Relaxed structures: HfPd3

The amount of Ta in HfPd3 was varied, by putting it in place of one Hf atom (site 1 of 2) in cells of 48 and 16 atoms. In each cell the atoms and the lattice relaxed.

Ta substituting for Hf (site 1 of 2) in HfPd3 (P63/mmc), 8.33% Ta, relaxed in PBE (VASP):
{"group": "P-62m", "cell": {"a": 9.786, "c": 9.297}, "sites": [["Hf", "2d", "1/3", "2/3", 0.5], ["Hf", "3f", 0, 0.3335, 0], ["Hf", "6i", 0, 0.6662, 0.2494], ["Pd", "3f", 0, 0.8354, 0], ["Pd", "3g", 0, 0.4978, 0.5], ["Pd", "6i", 0, 0.1648, 0.2526], ["Pd", "6j", 0.1687, 0.6664, 0], ["Pd", "6k", 0.1635, 0.3303, 0.5], ["Pd", "12l", 0.1667, 0.4992, 0.2504], ["Ta", "1b", 0, 0, 0.5]]}

Ta substituting for Hf (site 1 of 2) in HfPd3 (P63/mmc), 25% Ta, relaxed in PBE (VASP):
{"group": "P-6m2", "cell": {"a": 5.631, "c": 9.314}, "sites": [["Hf", "1c", "1/3", "2/3", 0], ["Hf", "2g", 0, 0, 0.2482], ["Pd", "3j", 0.3372, 0.1686, 0], ["Pd", "3k", 0.168, 0.3359, 0.5], ["Pd", "6n", 0.5012, 0.0024, 0.2534], ["Ta", "1f", "2/3", "1/3", 0.5]]}
